Relaxed structures: GaAl2P2As

In GaAl2P2As, every P atom was replaced by N or Sb. Each began in the structure of GaAl2P2As, and the atoms and the lattice relaxed within its symmetry.

GaAl2P2As (P3m1), relaxed in PBE (VASP):
{"group": "P3m1", "cell": {"a": 3.946, "c": 9.673}, "sites": [["Al", "1b", "1/3", "2/3", 0.0069], ["Al", "1c", "2/3", "1/3", 0.6599], ["As", "1b", "1/3", "2/3", 0.7507], ["Ga", "1a", 0, 0, 0.333], ["P", "1a", 0, 0, 0.0855], ["P", "1c", "2/3", "1/3", 0.4139]]}

GaAl2N2As (P3m1), relaxed in PBE (VASP):
{"group": "P3m1", "cell": {"a": 3.4, "c": 8.748}, "sites": [["Al", "1b", "1/3", "2/3", 0.0433], ["Al", "1c", "2/3", "1/3", 0.6149], ["As", "1b", "1/3", "2/3", 0.7609], ["Ga", "1a", 0, 0, 0.3304], ["N", "1a", 0, 0, 0.1014], ["N", "1c", "2/3", "1/3", 0.3991]]}

GaAl2Sb2As (P3m1), relaxed in PBE (VASP):
{"group": "P3m1", "cell": {"a": 4.292, "c": 10.489}, "sites": [["Al", "1b", "1/3", "2/3", 0.9867], ["Al", "1c", "2/3", "1/3", 0.6801], ["As", "1b", "1/3", "2/3", 0.7492], ["Ga", "1a", 0, 0, 0.333], ["Sb", "1a", 0, 0, 0.0778], ["Sb", "1c", "2/3", "1/3", 0.4231]]}
